Relaxed structures: HfTa3

Films of HfTa3 with (010) faces were cut to different thicknesses. Each has the bulk's composition, and bare surfaces. Indices refer to the conventional cell of the ordered crystal (Cmmm). On the cubic axes of the simpler crystal in which Hf and Ta aren't told apart, (010) is of the type {110}. The in-plane lattice was held at the bulk's, and all atoms relaxed.

HfTa3 (Cmmm), relaxed in PBEsol (GPAW):
{"group": "Cmmm", "cell": {"a": 3.303, "b": 4.738, "c": 9.474}, "sites": [["Hf", "2a", 0, 0, 0], ["Ta", "2d", 0, 0, 0.5], ["Ta", "4l", 0, 0.5, 0.2611]]}

The (010) surface of HfTa3 (Cmmm), 4.7 Å film, relaxed in PBEsol (GPAW):
8
Lattice="9.4741 0 0 0 3.3027 0 0 0 15.365" pbc="T T F"
Hf 0 1.651 6.47
Ta 2.443 0 6.64
Ta 7.031 0 6.64
Ta 4.737 1.651 6.611
Ta 2.443 1.651 8.725
Ta 7.031 1.651 8.725
Ta 4.737 0 8.754
Hf 0 0 8.895

The (010) surface of HfTa3 (Cmmm), 7.1 Å film, relaxed in PBEsol (GPAW):
12
Lattice="9.4741 0 0 0 3.3027 0 0 0 17.7301" pbc="T T F"
Hf 0 1.651 6.372
Ta 4.737 1.651 6.595
Ta 2.474 0 6.662
Ta 7 0 6.662
Hf 0 0 8.865
Ta 4.737 0 8.865
Ta 2.427 1.651 8.865
Ta 7.047 1.651 8.865
Ta 2.474 0 11.068
Ta 7 0 11.068
Ta 4.737 1.651 11.135
Hf 0 1.651 11.358

The (010) surface of HfTa3 (Cmmm), 9.5 Å film, relaxed in PBEsol (GPAW):
16
Lattice="9.4741 0 0 0 3.3027 0 0 0 20.0951" pbc="T T F"
Hf 0 1.651 6.238
Ta 4.737 1.651 6.643
Ta 2.454 0 6.718
Ta 7.02 0 6.718
Hf 0 0 8.729
Ta 4.737 0 8.863
Ta 2.437 1.651 8.897
Ta 7.037 1.651 8.897
Ta 2.437 0 11.198
Ta 7.037 0 11.198
Ta 4.737 1.651 11.232
Hf 0 1.651 11.366
Ta 2.454 1.651 13.377
Ta 7.02 1.651 13.377
Ta 4.737 0 13.452
Hf 0 0 13.857
